Zr3Ti5N4 (Amm2)

The starting structure is that of Ti2N (P4_2/mnm), with 3/8 of the Ti replaced by Zr in one ordered arrangement.

Quantum ESPRESSO relaxed the cell in PBEsol, with GBRV 1.5 ultrasoft PBEsol pseudopotentials, cutoffs of 45 Ry for the orbitals and 360 Ry for the density, and Gaussian smearing of 0.1 eV. That geometry also served for r2SCAN (VASP). A copy was also relaxed with the machine-learned potential PET-OMat-S.

Computing times, on virtual CPUs of a shared server
Method | k-points | One run
PBEsol (Quantum ESPRESSO) | 6×7×7 | 2.6 min on 8 CPUs
r2SCAN (VASP) | 6×7×7 | not given
PET-OMat-S | n/a | under 1 s on 1 CPU
One run is the wall time to compute the 12-atom cell from scratch, at fixed geometry with those k-points, plus any analysis of its bands, orbitals and charges, which differs between methods.

The density of states is a broadened average over interpolated bands, and can be 20% or more from the value at the Fermi level itself.

The crystal is orthorhombic (Amm2). Its primitive cell in POSCAR format:
Zr3Ti5N4
1.0
6.2192 0 0
0 3.4733 3.7252
0 -3.4733 3.7252
N Ti Zr
4 5 3
Direct
0.2576 0.4926 0.4926
0 0.9978 0.9978
0.7424 0.4926 0.4926
0.5 0.0126 0.0126
0.2537 0.8004 0.1998
0.2537 0.1998 0.8004
0.7463 0.8004 0.1998
0.7463 0.1998 0.8004
0.5 0.298 0.298
0 0.7048 0.7048
0 0.2912 0.2912
0.5 0.71 0.71

At 0 K, PET-OMat-S finds no imaginary vibration in a supercell of 48 atoms.

Property | PBEsol | PET-OMat-S | r2SCAN
Formation energy (eV/atom) | −1.421 | −1.303 | n/a
Volume per atom (Å³) | 13.41 | 13.86 | n/a
Bulk modulus (GPa) | n/a | 183 | n/a
Density of states within 0.4 eV of E_F (states/eV per atom) | 0.54 | n/a | 0.48

It has no band gap in PBEsol, and the states at the Fermi level are mainly Ti d and Zr d.